Orthorhombic GaAl5AsP5 from first principles

GaAl5AsP5 was derived from GaAl5As6 (Pmm2; itself made from AlAs by substitution) by replacing 83.3% of the As by P in an ordered pattern.

Structure relaxed by PBE in the program VASP. Also run on that structure: the hybrid PBE0 (VASP). Relaxed separately: the machine-learned potential PET-OMAD-S.

Computing times, on virtual CPUs of a shared server
Method | k-points | One run
PBE (VASP) | 7×2×5 | not given
r2SCAN (GPAW) | 7×2×5 | 5.6 min on 4 CPUs
PBE0 (VASP) | 4×1×3 | not given
PET-OMAD-S | n/a | under 1 s on 1 CPU
One run is the wall time to compute the 12-atom cell from scratch, at fixed geometry with those k-points, plus any analysis of its bands, orbitals and charges, which differs between methods.

The PBE0 k-mesh misses a band edge, which was reached by a step of 0.54 eV along the PBE bands. The formation energy's elemental references include orthorhombic P.

Property | Method and value
Band gap (eV) | PBE gives 1.45, PBE0 gives 2.86
Formation energy (eV/atom) | PBE gives −0.567, PET-OMAD-S gives −0.515
Volume per atom (Å³) | PBE gives 21.28, PET-OMAD-S gives 20.79
Bulk modulus (GPa) | PET-OMAD-S gives 79
Harmonic-mean electron mass (m_e) | PBE gives 0.325
Harmonic-mean hole mass (m_e) | PBE gives 0.33

In PBE the gap is indirect; the valence edge is mainly As p and P p.

At 0 K, PET-OMAD-S finds no imaginary vibration in a supercell of 48 atoms. Its PBE energy of mixing from GaAl5As6 and GaAl5P6 in the Pmm2 structure is +5 meV/atom.

data_GaAl5AsP5
_symmetry_space_group_name_H-M 'Pmm2'
_symmetry_Int_Tables_number 25
_cell_length_a 3.92
_cell_length_b 11.769
_cell_length_c 5.536
_cell_angle_alpha 90
_cell_angle_beta 90
_cell_angle_gamma 90
loop_
_atom_site_label
_atom_site_fract_x
_atom_site_fract_y
_atom_site_fract_z
Al1 0 0.1724 0.9967
Al2 0.5 0 0.5145
Al3 0.5 0.3346 0.4975
Ga1 0 0.5 0.9976
P1 0.5 0.1699 0.7504
As1 0 0 0.2498
P2 0 0.3354 0.2506
P3 0.5 0.5 0.7476

Ga has 4 P at 2.39 to 2.40 Å.